Relaxed structures: TlZnCl3

One point defect at a time was put into TlZnCl3: Cl vacancy (1-fold site); Zn vacancy; Tl vacancy. The perfect cell has 30 atoms. Its lattice was held, and the atoms relaxed.

TlZnCl3 (C2/m), relaxed in PBEsol:
{"group": "C2/m", "cell": {"a": 12.036, "b": 9.315, "c": 4.853, "beta": 90.43}, "sites": [["Cl", "4i", 0.1009, 0.5, 0.7599], ["Cl", "8j", 0.1258, 0.2069, 0.241], ["Tl", "4i", 0.2096, 0, 0.7689], ["Zn", "4g", 0, 0.3268, 0]]}

A neutral Cl vacancy (1-fold site) in TlZnCl3 (C2/m), 30-atom cell, spin-polarized, relaxed in PBEsol:
29
Lattice="-6.0825 -4.6577 4.8179 6.0825 -4.6577 -4.8179 5.8892 4.6577 9.7396" pbc="T T T"
Cl 4.372 -2.654 -1.144
Zn -0.084 -6.248 0.197
Zn 6.055 -1.838 0.292
Cl 1.271 -1.835 0.968
Cl 1.535 -7.334 1.238
Tl 3.244 -4.6 1.213
Cl -1.234 -4.56 1.282
Cl 5.608 -2.928 2.685
Cl 7.432 0.09 3.697
Tl -3.451 -4.698 3.767
Cl -1.121 -1.633 3.916
Cl 1.403 -4.762 3.955
Tl 1.38 0.407 3.986
Zn 6.065 -1.608 4.434
Zn 0.172 -3.117 4.993
Cl 4.535 -0.159 5.381
Cl -1.257 -4.598 6.009
Cl 6.91 -2.908 6.041
Cl 1.737 -1.971 6.109
Tl 3.961 -4.403 6.171
Tl 9.365 -0.021 6.293
Cl 4.064 2.545 8.416
Cl -1.192 -1.541 8.513
Cl 6.873 -0.103 8.495
Tl 2.074 -0.22 8.761
Cl 4.275 -2.808 8.903
Zn -0.117 -3.108 9.627
Zn 5.711 1.617 9.556
Cl 1.236 -2.138 11.127

A neutral Zn vacancy in TlZnCl3 (C2/m), 30-atom cell, spin-polarized, relaxed in PBEsol:
{"group": "C2", "cell": {"a": 15.519, "b": 9.315, "c": 12.944, "beta": 119.27}, "sites": [["Cl", "4c", 0.0358, 0.5667, 0.1661], ["Cl", "4c", 0.0418, 0.0994, 0.1955], ["Cl", "4c", 0.0483, 0.3342, 0.6536], ["Cl", "4c", 0.1182, 0.6201, 0.4808], ["Cl", "4c", 0.1268, 0.8317, 0.0194], ["Cl", "4c", 0.1268, 0.0373, 0.5018], ["Cl", "4c", 0.1902, 0.6566, 0.8013], ["Cl", "4c", 0.2013, 0.0385, 0.8274], ["Cl", "4c", 0.2286, 0.8394, 0.3234], ["Tl", "4c", 0.0341, 0.85, 0.7783], ["Tl", "4c", 0.1333, 0.2945, 0.9312], ["Tl", "4c", 0.1912, 0.3121, 0.3969], ["Zn", "2a", 0, 0.687, 0], ["Zn", "4c", 0.1508, 0.5112, 0.6472], ["Zn", "4c", 0.1609, 0.1616, 0.6614]]}

A neutral Tl vacancy in TlZnCl3 (C2/m), 30-atom cell, spin-polarized, relaxed in PBEsol:
29
Lattice="-6.0825 -4.6577 4.8179 6.0825 -4.6577 -4.8179 5.8892 4.6577 9.7396" pbc="T T T"
Cl 4.601 -2.797 -1.042
Zn 6.043 -1.585 0.072
Cl 1.362 -7.379 1.015
Cl 1.362 -1.937 1.015
Tl 3.287 -4.658 1.077
Cl 7.708 -2.324 1.348
Cl 1.125 -4.658 3.599
Tl -3.484 -4.658 3.775
Cl -1.482 -1.86 3.776
Cl 7.111 0 3.926
Cl 4.619 -2.952 3.958
Zn -0.04 -3.072 4.89
Zn 5.922 -1.584 5.153
Zn 5.922 1.584 5.153
Tl 3.297 -4.658 5.812
Tl 9.605 0 5.954
Cl -1.283 -4.658 6.054
Cl 4.595 0 6.148
Cl 7.549 -2.698 6.182
Cl 1.626 -2.334 6.166
Cl 4.34 -2.792 8.319
Cl 4.34 2.792 8.319
Cl 7.149 0 8.398
Tl 2.144 0 8.643
Cl -1.463 -1.706 8.776
Zn 5.851 -1.628 9.462
Zn 5.851 1.628 9.462
Cl 4.6 0 10.6
Cl 1.467 -1.96 11
